Relaxed structures: RuNiAl2

In RuNiAl2, one Al atom in 16 was replaced by Si or Ga. All runs used one cell of 32 atoms, in which the atoms and the lattice relaxed.

Si substituting for Al in RuNiAl2 (Fm-3m), 1 in 16, relaxed in PBEsol:
{"group": "F-43m", "cell": {"a": 11.663}, "sites": [["Al", "4a", 0, 0, 0], ["Al", "4b", 0, 0, 0.5], ["Al", "4c", 0.25, 0.25, 0.25], ["Al", "24f", 0, 0, 0.2492], ["Al", "24g", 0.0022, 0.25, 0.25], ["Ni", "16e", 0.1243, 0.1243, 0.1243], ["Ni", "16e", 0.1268, 0.1268, 0.6268], ["Ru", "16e", 0.1246, 0.1246, 0.3754], ["Ru", "16e", 0.1281, 0.1281, 0.8719], ["Si", "4d", 0.25, 0.25, 0.75]]}

Si substituting for Al in RuNiAl2 (Fm-3m), 1 in 16, relaxed in r2SCAN:
{"group": "F-43m", "cell": {"a": 11.675}, "sites": [["Al", "4a", 0, 0, 0], ["Al", "4b", 0, 0, 0.5], ["Al", "4c", 0.25, 0.25, 0.25], ["Al", "24f", 0, 0, 0.2492], ["Al", "24g", 0.0021, 0.25, 0.25], ["Ni", "16e", 0.1243, 0.1243, 0.1243], ["Ni", "16e", 0.1267, 0.1267, 0.6267], ["Ru", "16e", 0.1246, 0.1246, 0.3754], ["Ru", "16e", 0.128, 0.128, 0.872], ["Si", "4d", 0.25, 0.25, 0.75]]}

Ga substituting for Al in RuNiAl2 (Fm-3m), 1 in 16, relaxed in PBEsol:
{"group": "F-43m", "cell": {"a": 11.684}, "sites": [["Al", "4a", 0, 0, 0], ["Al", "4b", 0, 0, 0.5], ["Al", "4c", 0.25, 0.25, 0.25], ["Al", "24f", 0, 0, 0.2497], ["Al", "24g", 0.001, 0.25, 0.25], ["Ga", "4d", 0.25, 0.25, 0.75], ["Ni", "16e", 0.1249, 0.1249, 0.1249], ["Ni", "16e", 0.1249, 0.1249, 0.6249], ["Ru", "16e", 0.125, 0.125, 0.375], ["Ru", "16e", 0.1253, 0.1253, 0.8747]]}

Ga substituting for Al in RuNiAl2 (Fm-3m), 1 in 16, relaxed in r2SCAN:
{"group": "F-43m", "cell": {"a": 11.697}, "sites": [["Al", "4a", 0, 0, 0], ["Al", "4b", 0, 0, 0.5], ["Al", "4c", 0.25, 0.25, 0.25], ["Al", "24f", 0, 0, 0.2497], ["Al", "24g", 0.001, 0.25, 0.25], ["Ga", "4d", 0.25, 0.25, 0.75], ["Ni", "16e", 0.1248, 0.1248, 0.6248], ["Ni", "16e", 0.1249, 0.1249, 0.1249], ["Ru", "16e", 0.125, 0.125, 0.375], ["Ru", "16e", 0.1252, 0.1252, 0.8748]]}
